Relaxed structures: CaAu2In2

The outermost plane of In on both faces of a (100) film of CaAu2In2 was replaced by Si, Ge or Sn. The film has 20 atoms in its cell. They relaxed, at the in-plane lattice that an earlier step gave it.

A (100) film of CaAu2In2, about 9 Å thick (on the ordered crystal's own axes), relaxed in PBEsol:
20
Lattice="12.4683 0 0 0 4.311 0 0 0 19.4573" pbc="T T F"
In 3.081 0 6.226
In 9.387 0 6.226
Au 1.335 2.155 6.665
Au 11.133 2.155 6.665
Ca 6.234 2.155 6.935
Au 4.89 0 8.586
Au 7.578 0 8.586
Ca 0 0 8.652
In 3.132 2.155 8.683
In 9.336 2.155 8.683
In 3.102 0 10.775
In 9.366 0 10.775
Ca 6.234 2.155 10.805
Au 1.344 2.155 10.871
Au 11.124 2.155 10.871
Ca 0 0 12.522
Au 4.899 0 12.792
Au 7.57 0 12.792
In 3.153 2.155 13.232
In 9.315 2.155 13.232

A (100) film of CaAu2In2, about 9 Å thick (on the ordered crystal's own axes), relaxed in r2SCAN:
20
Lattice="12.4683 0 0 0 4.311 0 0 0 19.4573" pbc="T T F"
In 3.13 0 6.126
In 9.339 0 6.126
Au 1.358 2.155 6.573
Au 11.11 2.155 6.573
Ca 6.234 2.155 6.872
Au 4.868 0 8.541
Au 7.6 0 8.541
Ca 0 0 8.633
In 3.079 2.155 8.671
In 9.389 2.155 8.671
In 3.155 0 10.787
In 9.313 0 10.787
Ca 6.234 2.155 10.825
Au 1.366 2.155 10.916
Au 11.102 2.155 10.916
Ca 0 0 12.586
Au 4.876 0 12.885
Au 7.592 0 12.885
In 3.105 2.155 13.331
In 9.364 2.155 13.331

A (100) film of CaAu2In2, about 9 Å thick (on the ordered crystal's own axes), with Si for the outermost In, relaxed in PBEsol:
20
Lattice="12.4683 0 0 0 4.311 0 0 0 20.0062" pbc="T T F"
Ca 6.234 2.155 6.801
Si 2.561 0 7.046
Si 9.907 0 7.046
Au 1.387 2.155 7.191
Au 11.082 2.155 7.191
Au 4.833 0 8.166
Au 7.635 0 8.166
In 3.338 2.155 9.063
In 9.131 2.155 9.063
Ca 0 0 9.184
Ca 6.234 2.155 10.822
In 2.897 0 10.943
In 9.572 0 10.943
Au 1.401 2.155 11.841
Au 11.067 2.155 11.841
Au 4.847 0 12.815
Au 7.621 0 12.815
Si 3.673 2.155 12.96
Si 8.795 2.155 12.96
Ca 0 0 13.205

A (100) film of CaAu2In2, about 9 Å thick (on the ordered crystal's own axes), with Si for the outermost In, relaxed in r2SCAN:
20
Lattice="12.4683 0 0 0 4.311 0 0 0 20.0062" pbc="T T F"
Ca 6.234 2.155 6.688
Si 2.58 0 6.892
Si 9.889 0 6.892
Au 1.422 2.155 7.112
Au 11.046 2.155 7.112
Au 4.82 0 8.066
Au 7.648 0 8.066
In 3.341 2.155 9.036
In 9.127 2.155 9.036
Ca 0 0 9.111
Ca 6.234 2.155 10.895
In 2.893 0 10.97
In 9.575 0 10.97
Au 1.414 2.155 11.94
Au 11.054 2.155 11.94
Au 4.812 0 12.894
Au 7.657 0 12.894
Si 3.654 2.155 13.115
Si 8.814 2.155 13.115
Ca 0 0 13.318

A (100) film of CaAu2In2, about 9 Å thick (on the ordered crystal's own axes), with Ge for the outermost In, relaxed in PBEsol:
20
Lattice="12.4683 0 0 0 4.311 0 0 0 20.0062" pbc="T T F"
Ge 2.782 0 6.804
Ge 9.686 0 6.804
Au 1.372 2.155 7.004
Au 11.096 2.155 7.004
Ca 6.234 2.155 7.143
Au 4.856 0 8.649
Au 7.612 0 8.649
Ca 0 0 9.001
In 3.169 2.155 8.995
In 9.3 2.155 8.995
In 3.066 0 11.011
In 9.403 0 11.011
Ca 6.234 2.155 11.005
Au 1.378 2.155 11.357
Au 11.09 2.155 11.357
Ca 0 0 12.863
Au 4.862 0 13.002
Au 7.606 0 13.002
Ge 3.452 2.155 13.203
Ge 9.017 2.155 13.203

A (100) film of CaAu2In2, about 9 Å thick (on the ordered crystal's own axes), with Ge for the outermost In, relaxed in r2SCAN:
20
Lattice="12.4683 0 0 0 4.311 0 0 0 20.0062" pbc="T T F"
Ge 2.831 0 6.702
Ge 9.637 0 6.702
Au 1.406 2.155 6.918
Au 11.062 2.155 6.918
Ca 6.234 2.155 7.076
Au 4.827 0 8.599
Au 7.641 0 8.599
Ca 0 0 8.957
In 3.118 2.155 8.988
In 9.35 2.155 8.988
In 3.116 0 11.019
In 9.352 0 11.019
Ca 6.234 2.155 11.049
Au 1.407 2.155 11.407
Au 11.061 2.155 11.407
Ca 0 0 12.93
Au 4.828 0 13.088
Au 7.64 0 13.088
Ge 3.403 2.155 13.304
Ge 9.065 2.155 13.304

A (100) film of CaAu2In2, about 9 Å thick (on the ordered crystal's own axes), with Sn for the outermost In, relaxed in PBEsol:
20
Lattice="12.4683 0 0 0 4.311 0 0 0 20.0062" pbc="T T F"
Sn 3.055 0 6.529
Sn 9.414 0 6.529
Au 1.353 2.155 6.895
Au 11.115 2.155 6.895
Ca 6.234 2.155 7.194
Au 4.865 0 8.809
Au 7.603 0 8.809
Ca 0 0 8.883
In 3.123 2.155 8.951
In 9.345 2.155 8.951
In 3.111 0 11.055
In 9.357 0 11.055
Ca 6.234 2.155 11.123
Au 1.369 2.155 11.197
Au 11.099 2.155 11.197
Ca 0 0 12.813
Au 4.881 0 13.111
Au 7.588 0 13.111
Sn 3.179 2.155 13.478
Sn 9.289 2.155 13.478

A (100) film of CaAu2In2, about 9 Å thick (on the ordered crystal's own axes), with Sn for the outermost In, relaxed in r2SCAN:
20
Lattice="12.4683 0 0 0 4.311 0 0 0 20.0062" pbc="T T F"
Sn 3.097 0 6.442
Sn 9.371 0 6.442
Au 1.369 2.155 6.832
Au 11.1 2.155 6.832
Ca 6.234 2.155 7.125
Au 4.846 0 8.777
Au 7.622 0 8.777
Ca 0 0 8.853
In 3.089 2.155 8.93
In 9.379 2.155 8.93
In 3.145 0 11.077
In 9.323 0 11.077
Au 1.388 2.155 11.23
Ca 6.234 2.155 11.154
Au 11.08 2.155 11.23
Ca 0 0 12.881
Au 4.866 0 13.174
Au 7.603 0 13.174
Sn 3.137 2.155 13.564
Sn 9.331 2.155 13.564
